Relaxed structures: Mg3Zn4S2Se5

One point defect at a time was put into Mg3Zn4S2Se5: Mg vacancy (next to 3 S and 1 Se); S interstitial. The perfect cell has 42 atoms. Its lattice was held, and the atoms relaxed.

Mg3Zn4S2Se5 (R3m), relaxed in r2SCAN:
{"group": "R3m", "cell": {"a": 4.026, "c": 69.439}, "sites": [["Mg", "3a", 0, 0, 0.287], ["Mg", "3a", 0, 0, 0.5693], ["Mg", "3a", 0, 0, 0.8557], ["S", "3a", 0, 0, 0.4635], ["S", "3a", 0, 0, 0.891], ["Se", "3a", 0, 0, 0.0379], ["Se", "3a", 0, 0, 0.1752], ["Se", "3a", 0, 0, 0.3241], ["Se", "3a", 0, 0, 0.6063], ["Se", "3a", 0, 0, 0.7515], ["Zn", "3a", 0, 0, 0.0026], ["Zn", "3a", 0, 0, 0.1399], ["Zn", "3a", 0, 0, 0.4299], ["Zn", "3a", 0, 0, 0.7162]]}

Mg3Zn4S2Se5 (R3m), relaxed in PBEsol:
{"group": "R3m", "cell": {"a": 4.006, "c": 69.268}, "sites": [["Mg", "3a", 0, 0, 0.2873], ["Mg", "3a", 0, 0, 0.5693], ["Mg", "3a", 0, 0, 0.8556], ["S", "3a", 0, 0, 0.4634], ["S", "3a", 0, 0, 0.8909], ["Se", "3a", 0, 0, 0.0381], ["Se", "3a", 0, 0, 0.1748], ["Se", "3a", 0, 0, 0.3245], ["Se", "3a", 0, 0, 0.6063], ["Se", "3a", 0, 0, 0.7515], ["Zn", "3a", 0, 0, 0.0029], ["Zn", "3a", 0, 0, 0.1395], ["Zn", "3a", 0, 0, 0.4299], ["Zn", "3a", 0, 0, 0.7163]]}

Mg3Zn4S2Se5 (R3m), relaxed in r2SCAN+D3(BJ)-ATM:
{"group": "R3m", "cell": {"a": 4.009, "c": 69.167}, "sites": [["Mg", "3a", 0, 0, 0.287], ["Mg", "3a", 0, 0, 0.5693], ["Mg", "3a", 0, 0, 0.8557], ["S", "3a", 0, 0, 0.4635], ["S", "3a", 0, 0, 0.891], ["Se", "3a", 0, 0, 0.0379], ["Se", "3a", 0, 0, 0.1752], ["Se", "3a", 0, 0, 0.3241], ["Se", "3a", 0, 0, 0.6062], ["Se", "3a", 0, 0, 0.7515], ["Zn", "3a", 0, 0, 0.0026], ["Zn", "3a", 0, 0, 0.1398], ["Zn", "3a", 0, 0, 0.4299], ["Zn", "3a", 0, 0, 0.7162]]}

A neutral Mg vacancy (next to 3 S and 1 Se) in Mg3Zn4S2Se5 (R3m), 42-atom cell, spin-polarized, relaxed in r2SCAN:
41
Lattice="0 6.9738 0 6.0395 -3.4869 0 -2.0132 -1.1623 -23.1463" pbc="T T T"
Zn 2.013 -1.161 -22.988
Zn -0.005 2.322 -22.988
Zn 4.027 2.324 -22.988
Se 2.013 -1.16 -20.525
Se -0.003 2.323 -20.525
Se 4.029 2.323 -20.525
Zn 0 0 -19.71
Zn 4.026 0 -19.71
Zn 2.013 3.487 -19.718
Se 0.001 0.001 -17.263
Se 4.028 0.001 -17.263
Se 2.015 3.488 -17.268
Zn 4.027 -2.324 -16.433
Zn 2.015 1.164 -16.434
Zn 0.003 4.65 -16.434
S 4.029 -2.323 -14.112
S 2.016 1.164 -14.113
S 0.003 4.651 -14.113
Zn 2.015 -1.16 -13.417
Zn 0.004 2.327 -13.417
Zn 4.029 2.325 -13.417
Se 2.022 -1.159 -10.984
Se 0.004 2.327 -10.984
Se 4.033 2.33 -10.984
Mg 0.003 0.006 -9.98
Mg 4.033 0 -9.98
Mg 2.024 3.493 -9.985
S 0.11 -0.056 -7.574
S 4.033 0.123 -7.574
S 1.879 3.41 -7.574
Mg 2.02 1.148 -6.661
Mg -0.009 4.662 -6.661
Se 4.016 -2.33 -4.413
Se 2.009 1.158 -4.102
Se -0.006 4.648 -4.102
Mg 2.091 -1.214 -3.265
Mg -0.09 2.273 -3.275
Mg 4.02 2.418 -3.265
Se -0.009 2.319 -0.653
Se 2.019 -1.168 -0.648
Se 4.025 2.333 -0.648

A neutral Mg vacancy (next to 3 S and 1 Se) in Mg3Zn4S2Se5 (R3m), 42-atom cell, spin-polarized, relaxed in PBEsol:
41
Lattice="0 6.9378 0 6.0084 -3.4689 0 -2.0028 -1.1563 -23.0895" pbc="T T T"
Zn 2.002 -1.155 -22.923
Zn -0.003 2.311 -22.923
Zn 4.006 2.311 -22.923
Se 2.002 -1.154 -20.471
Se -0.004 2.31 -20.471
Se 4.007 2.31 -20.471
Zn -0.001 0 -19.658
Zn 4.005 -0.001 -19.658
Zn 2.002 3.469 -19.667
Se -0.001 0 -17.22
Se 4.005 -0.001 -17.22
Se 2.003 3.469 -17.226
Zn 4.004 -2.313 -16.388
Zn 2.003 1.157 -16.391
Zn 0.001 4.625 -16.391
S 4.005 -2.313 -14.078
S 2.003 1.157 -14.082
S 0.001 4.625 -14.082
Zn 2.001 -1.155 -13.389
Zn 0.002 2.314 -13.389
Zn 4.006 2.31 -13.389
Se 2.001 -1.154 -10.971
Se 0.004 2.315 -10.971
Se 4.007 2.31 -10.971
Mg -0.009 0.006 -9.916
Mg 4.007 -0.011 -9.916
Mg 2.014 3.475 -9.916
S 0.025 -0.013 -7.519
S 4.007 0.028 -7.519
S 1.978 3.455 -7.519
Mg 2.004 1.156 -6.704
Mg 0 4.627 -6.704
Se 4.006 -2.313 -4.492
Se 2.003 1.156 -4.114
Se 0 4.626 -4.114
Mg 2.106 -1.216 -3.259
Mg -0.102 2.253 -3.26
Mg 4.005 2.432 -3.259
Se 2.01 -1.161 -0.639
Se -0.009 2.307 -0.64
Se 4.005 2.321 -0.639

A neutral Mg vacancy (next to 3 S and 1 Se) in Mg3Zn4S2Se5 (R3m), 42-atom cell, spin-polarized, relaxed in r2SCAN+D3(BJ)-ATM:
41
Lattice="0 6.9444 0 6.014 -3.4722 0 -2.0047 -1.1574 -23.0557" pbc="T T T"
Zn 1.998 -1.164 -22.906
Zn -0.022 2.302 -22.907
Zn 4 2.312 -22.906
Se 2.005 -1.155 -20.451
Se -0.005 2.312 -20.451
Se 4.011 2.314 -20.451
Zn 0 0 -19.635
Zn 4.009 0 -19.635
Zn 2.004 3.472 -19.644
Se 0.011 0.007 -17.196
Se 4.021 0.007 -17.196
Se 2.017 3.479 -17.202
Zn 4.021 -2.308 -16.363
Zn 2.017 1.166 -16.365
Zn 0.014 4.636 -16.365
S 2.027 1.17 -14.052
S 0.022 4.642 -14.052
S 4.031 -2.302 -14.049
Zn 2.026 -1.144 -13.355
Zn 0.025 2.329 -13.358
Zn 4.032 2.326 -13.355
Se 2.039 -1.131 -10.931
Se 0.035 2.335 -10.932
Se 4.049 2.331 -10.931
Mg 0.029 0.026 -9.914
Mg 4.046 0.012 -9.914
Mg 2.054 3.501 -9.943
S 0.045 0.006 -7.52
S 4.037 0.036 -7.52
S 1.831 3.372 -7.527
Mg 2.032 1.082 -6.646
Mg -0.052 4.691 -6.646
Se 3.956 -2.346 -4.435
Se 1.978 1.133 -4.091
Se -0.034 4.619 -4.091
Mg 2.059 -1.229 -3.254
Mg -0.128 2.241 -3.3
Mg 3.974 2.397 -3.254
Se 2.001 -1.17 -0.651
Se -0.023 2.301 -0.678
Se 3.996 2.318 -0.651

A neutral S interstitial in Mg3Zn4S2Se5 (R3m), 42-atom cell, relaxed in r2SCAN:
43
Lattice="0 6.9738 0 6.0395 -3.4869 0 -2.0132 -1.1623 -23.1463" pbc="T T T"
Zn 1.895 -1.251 -22.811
Zn -0.075 2.281 -22.793
Zn 3.89 2.266 -22.811
Se 1.958 -1.205 -20.377
Se -0.049 2.296 -20.365
Se 3.961 2.298 -20.377
Zn -0.051 -0.034 -19.614
Zn 3.971 -0.027 -19.614
Zn 1.962 3.457 -19.586
Se 0.006 -0.001 -17.174
Se 4.029 0.005 -17.174
Se 2.016 3.488 -17.157
Zn 4.038 -2.318 -16.401
Zn 2.02 1.165 -16.386
Zn 0.005 4.654 -16.386
S 4.076 -2.296 -14.082
S 2.062 1.195 -14.062
S 0.053 4.676 -14.062
Zn 2.074 -1.128 -13.439
Zn 0.043 2.349 -13.43
Zn 4.087 2.36 -13.439
Se 2.173 -1.099 -11.001
Se 0.066 2.363 -10.987
Se 4.161 2.431 -11.001
Mg 2.091 3.532 -10.131
Mg 0.179 0.037 -10.05
Mg 4.147 0.136 -10.05
S 2.127 3.553 -7.716
S 0.289 0.078 -7.62
S 4.238 0.212 -7.62
Mg 4.295 -2.17 -7.23
Mg 2.23 1.297 -6.686
Mg 0.225 4.77 -6.686
Se 3.237 4.194 -5.089
Se 1.875 1.017 -4.11
Se -0.195 4.602 -4.11
S 4.03 -2.323 -3.02
Mg 1.827 -1.256 -3.041
Mg 3.852 2.21 -3.041
Mg 0.066 2.363 -3.007
Se 3.909 2.214 -0.455
Se 1.858 5.765 -0.455
Se 5.969 -1.203 -0.441

A neutral S interstitial in Mg3Zn4S2Se5 (R3m), 42-atom cell, relaxed in PBEsol:
43
Lattice="0 6.9378 0 6.0084 -3.4689 0 -2.0028 -1.1563 -23.0895" pbc="T T T"
Zn 1.879 -1.256 -22.731
Zn -0.105 2.252 -22.728
Zn 3.857 2.255 -22.731
Se 1.94 -1.206 -20.313
Se -0.064 2.276 -20.31
Se 3.931 2.283 -20.313
Zn -0.059 -0.039 -19.555
Zn 3.942 -0.031 -19.555
Zn 1.937 3.431 -19.531
Se 0.004 -0.003 -17.131
Se 4.005 0.005 -17.131
Se 2.002 3.468 -17.117
Zn 4.015 -2.307 -16.364
Zn 2.007 1.159 -16.345
Zn 0.004 4.628 -16.345
S 4.056 -2.283 -14.059
S 2.055 1.195 -14.036
S 0.06 4.651 -14.036
Zn 2.067 -1.114 -13.426
Zn 0.041 2.336 -13.409
Zn 4.074 2.347 -13.426
Se 2.195 -1.065 -11.006
Se 0.073 2.355 -10.98
Se 4.181 2.433 -11.006
Mg 2.107 3.529 -10.164
Mg 0.214 0.046 -10.004
Mg 4.152 0.162 -10.004
S 2.182 3.573 -7.756
S 0.382 0.126 -7.581
S 4.306 0.268 -7.581
Mg 4.347 -2.116 -7.218
Mg 2.317 1.368 -6.638
Mg 0.34 4.792 -6.638
Se 3.139 4.125 -5.174
Se 1.813 0.976 -4.1
Se -0.251 4.551 -4.1
S 3.892 -2.378 -3.058
Mg 1.728 -1.272 -2.978
Mg 3.768 2.132 -2.978
Mg -0.026 2.298 -3.02
Se 5.91 -1.213 -0.448
Se 3.876 2.198 -0.412
Se 1.839 5.727 -0.412

A neutral S interstitial in Mg3Zn4S2Se5 (R3m), 42-atom cell, relaxed in r2SCAN+D3(BJ)-ATM:
43
Lattice="0 6.9444 0 6.014 -3.4722 0 -2.0047 -1.1574 -23.0557" pbc="T T T"
Zn 1.885 -1.25 -22.723
Zn -0.075 2.272 -22.705
Zn 3.869 2.257 -22.723
Se 1.949 -1.201 -20.298
Se -0.049 2.286 -20.285
Se 3.943 2.288 -20.298
Zn -0.051 -0.035 -19.538
Zn 3.953 -0.027 -19.538
Zn 1.952 3.442 -19.509
Se 0.005 -0.002 -17.107
Se 4.01 0.005 -17.107
Se 2.006 3.473 -17.089
Zn 4.02 -2.309 -16.338
Zn 2.01 1.159 -16.321
Zn 0.004 4.633 -16.321
S 4.057 -2.287 -14.026
S 2.052 1.19 -14.005
S 0.052 4.655 -14.005
Zn 2.063 -1.124 -13.389
Zn 0.04 2.338 -13.378
Zn 4.068 2.348 -13.389
Se 2.166 -1.093 -10.959
Se 4.146 2.422 -10.959
Se 0.064 2.352 -10.943
Mg 2.083 3.518 -10.096
Mg 0.18 0.036 -10.005
Mg 4.13 0.138 -10.005
S 2.129 3.544 -7.69
S 0.302 0.083 -7.585
S 4.232 0.22 -7.585
Mg 4.288 -2.154 -7.203
Mg 2.234 1.302 -6.654
Mg 0.24 4.756 -6.654
Se 3.222 4.175 -5.073
Se 1.859 1.006 -4.098
Se -0.204 4.579 -4.098
S 4.008 -2.316 -3.002
Mg 1.81 -1.256 -3.029
Mg 3.826 2.196 -3.029
Mg 0.063 2.351 -2.997
Se 3.89 2.201 -0.454
Se 1.846 5.74 -0.454
Se 5.943 -1.198 -0.441
